Relaxed structures: WMoSeTe2S

Biaxial strain was applied to WMoSeTe2S in the (0001) plane. Positive strain is tensile. Indices refer to the conventional cell of the ordered crystal (P3m1). The atoms and the rest of the lattice relaxed, so that the only stress is the imposed one.

WMoSeTe2S (P3m1), +0.5% biaxial strain in the (0001) plane, relaxed in rev-vdW-DF2 (VASP):
{"group": "P3m1", "cell": {"a": 3.4, "c": 13.285}, "sites": [["Mo", "1b", "1/3", "2/3", 0.2362], ["S", "1c", "2/3", "1/3", 0.1262], ["Se", "1b", "1/3", "2/3", 0.6233], ["Te", "1b", "1/3", "2/3", 0.889], ["Te", "1c", "2/3", "1/3", 0.3789], ["W", "1c", "2/3", "1/3", 0.7465]]}

WMoSeTe2S (P3m1), +1% biaxial strain in the (0001) plane, relaxed in rev-vdW-DF2 (VASP):
{"group": "P3m1", "cell": {"a": 3.417, "c": 13.256}, "sites": [["Mo", "1b", "1/3", "2/3", 0.2362], ["S", "1c", "2/3", "1/3", 0.1264], ["Se", "1b", "1/3", "2/3", 0.6235], ["Te", "1b", "1/3", "2/3", 0.8888], ["Te", "1c", "2/3", "1/3", 0.3787], ["W", "1c", "2/3", "1/3", 0.7465]]}

WMoSeTe2S (P3m1), +1.5% biaxial strain in the (0001) plane, relaxed in rev-vdW-DF2 (VASP):
{"group": "P3m1", "cell": {"a": 3.434, "c": 13.227}, "sites": [["Mo", "1b", "1/3", "2/3", 0.2362], ["S", "1c", "2/3", "1/3", 0.1266], ["Se", "1b", "1/3", "2/3", 0.6236], ["Te", "1b", "1/3", "2/3", 0.8885], ["Te", "1c", "2/3", "1/3", 0.3786], ["W", "1c", "2/3", "1/3", 0.7464]]}

WMoSeTe2S (P3m1), +1.5% biaxial strain in the (0001) plane, other dimensions held, relaxed in rev-vdW-DF2 (VASP):
{"group": "P3m1", "cell": {"a": 3.434, "c": 13.316}, "sites": [["Mo", "1b", "1/3", "2/3", 0.2362], ["S", "1c", "2/3", "1/3", 0.1273], ["Se", "1b", "1/3", "2/3", 0.6245], ["Te", "1b", "1/3", "2/3", 0.8878], ["Te", "1c", "2/3", "1/3", 0.3777], ["W", "1c", "2/3", "1/3", 0.7466]]}
